Magnetic moments of Y3Mn4Si4 (Immm)

The starting structure is that of Y3Cu4Si4 (Immm), with Cu replaced by Mn.

Method
VASP relaxed the atoms and the lattice in PBE, with PBE PAW potentials (Si, Mn_pv, Y_sv), a 520 eV cutoff, Gaussian smearing of 0.1 eV and 7×4×2 k-points along the computed cell's own vectors. The spins are collinear and spin–orbit coupling is left out, so no moment has an orbital part. An atom's moment is the part within a sphere round it, so the atoms' moments needn't add up to the cell's. In a test, such moments on V to Ni lay typically 0.2 to 0.4 μB from measured ordered moments. In a test, a search of spin orders like the one below ended with antiparallel spins for three in four known antiferromagnets, and with parallel ones for seven in eight ferromagnets.

Computing times, on virtual CPUs of a shared Intel Xeon server
Method | k-points | Work | Runs | Total CPU time
PBE (VASP) | 7×4×2 | 1 cell of 22 atoms, relaxed | 10 | 10 h
A total includes any relaxation, mostly from another method's geometry, and further runs for band edges, spin states, other properties or references, whose cells and meshes can differ.

The PBE formation energy is against the pure elements, each relaxed by the same method, and has no fitted corrections. In a test on known compounds, such values lay typically 0.05 eV per atom from measured enthalpies, and over 0.18 in one case of ten. It doesn't show whether the crystal is stable against other compounds.

Structure
The crystal is orthorhombic (Immm). Its 22-atom cell in extended XYZ format, in Å:
22
Lattice="-4.0705 0 0 0 6.7887 0 0 0 -13.5482" pbc="T T T"
Si -2.035 3.394 -3.809
Si 0 0 -2.965
Si -2.035 4.662 0
Si -2.035 2.127 0
Si 0 0 -10.583
Si -2.035 3.394 -9.739
Si 0 1.268 -6.774
Si 0 5.521 -6.774
Mn -2.035 5.506 -2.387
Mn 0 4.677 -4.387
Mn -2.035 1.283 -2.387
Mn 0 2.112 -4.387
Mn 0 2.112 -9.161
Mn -2.035 1.283 -11.162
Mn 0 4.677 -9.161
Mn -2.035 5.506 -11.162
Y 0 3.394 -1.712
Y -2.035 0 -5.062
Y 0 0 0
Y -2.035 0 -8.486
Y 0 3.394 -11.836
Y -2.035 3.394 -6.774

Spin moments in μB, in the same order of atoms:
PBE: −0.09 −0.09 0.00 0.00 0.09 0.09 0.00 0.00 2.49 2.49 2.49 2.49 −2.49 −2.49 −2.49 −2.49 0.01 0.01 0.00 −0.01 −0.01 0.00

Results
Net spin moment of the 22-atom cell: PBE gives 0.00 μB
Formation energy: PBE gives −0.515 eV/atom
Volume: PBE gives 17.02 Å³ per atom

In PBE the state given has antiparallel spins that cancel, and no gap or one of under 0.1 eV. Its spins started with sizes of 4 μB on Mn. The cell was doubled to hold this order. The crystal was first relaxed from a start with parallel spins, and two other patterns of signs were then tried at that geometry. The lower lay 4 meV per atom of Mn below the first state, so it was relaxed in its turn and is the one given. The first had parallel spins, with a net moment of 19.35 μB for this cell. So small a difference leaves the true order open. The relaxation kept the symmetry of the atoms and their starting spins. Any distortions of under 0.02 Å were then averaged out.